Crystal record: Rb2NiP2O7 (Cm)

The starting structure is that of Cs2CaP2O7 (Cm), with Ca replaced by Ni, and Cs replaced by Rb.

VASP relaxed the atoms and the lattice in PBE+U, with PBE PAW potentials (O, P, Ni_pv, Rb_sv), a 520 eV cutoff, Gaussian smearing of 0.05 eV, U = 6.2 eV on Ni d and 5×5×4 k-points along the computed cell's own vectors. r2SCAN was run once at that geometry, with no U, from the same starting spins. The spins are collinear and spin–orbit coupling is left out, so no moment has an orbital part. An atom's moment is the part within a sphere round it, so the atoms' moments needn't add up to the cell's. In a test, such moments on V to Ni lay typically 0.2 to 0.4 μB from measured ordered moments. In a test, a search of spin orders like the one below ended with antiparallel spins for three in four known antiferromagnets, and with parallel ones for seven in eight ferromagnets.

Computing times, on virtual CPUs of a shared server
Method | k-points | Work | Runs | Total CPU time
PBE+U (VASP) | 5×5×4 | 1 cell of 12 atoms, relaxed | 6 | 5.8 h
r2SCAN (VASP) | 5×5×4 | 1 cell of 12 atoms, fixed geometry | 1 | 26 min
A total includes any relaxation, mostly from another method's geometry, and further runs for band edges, spin states, other properties or references, whose cells and meshes can differ.

The PBE+U formation energy is against the pure elements, each relaxed by the same method but with no U on Ni. It includes the fitted corrections of Wang et al. (2021) that the Materials Project uses: −0.687 eV for each O and −2.541 eV for each Ni. In a test on known compounds, such values lay typically 0.05 eV per atom from measured enthalpies, and over 0.18 in one case of ten. It doesn't show whether the crystal is stable against other compounds.

The crystal is monoclinic, Cm (No. 8), with a = 10.110 Å, b = 5.477 Å, c = 6.924 Å, β = 113.3°. These and the sites are of the conventional cell, and the computed one has 12 atoms.

Element | Site | Position | Spin moment in PBE+U (μB) | Spin moment in r2SCAN (μB)
O | 4b | 0.4932, 0.2353, 0.1856 | 0.02 | 0.03
O | 4b | 0.4919, 0.2355, 0.7669 | 0.02 | 0.03
O | 2a | 0.3001, 0, 0.2655 | 0.00 | 0.00
O | 2a | 0.7331, 0, 0.8834 | 0.02 | 0.03
O | 2a | 0.5698, 0, 0.5143 | 0.01 | 0.01
P | 2a | 0.4495, 0, 0.2651 | 0.01 | 0.01
P | 2a | 0.5706, 0, 0.7520 | 0.01 | 0.01
Ni | 2a | 0.9596, 0, 0.9659 | 1.84 | 1.76
Rb | 2a | 0.7883, 0, 0.3276 | 0.00 | 0.00
Rb | 2a | 0.2033, 0, 0.6187 | 0.00 | 0.00

Net spin moment of the 12-atom cell: PBE+U gives 2.00 μB, r2SCAN gives 2.00 μB
Formation energy: PBE+U gives −2.427 eV/atom
Volume: PBE+U gives 14.67 Å³ per atom

In PBE+U the state given has parallel spins, and a gap at the computed k-points. Its spins started with sizes of 3 μB on Ni. The crystal was first relaxed from a start with parallel spins, and two other patterns of signs were then tried at that geometry. The first state is the one given. The nearest other had antiparallel spins that cancel, and lay within 1 meV per atom of Ni of it, above or below. So small a difference leaves the true order open. The relaxation kept the symmetry of the atoms and their starting spins. Any distortions of under 0.02 Å were then averaged out.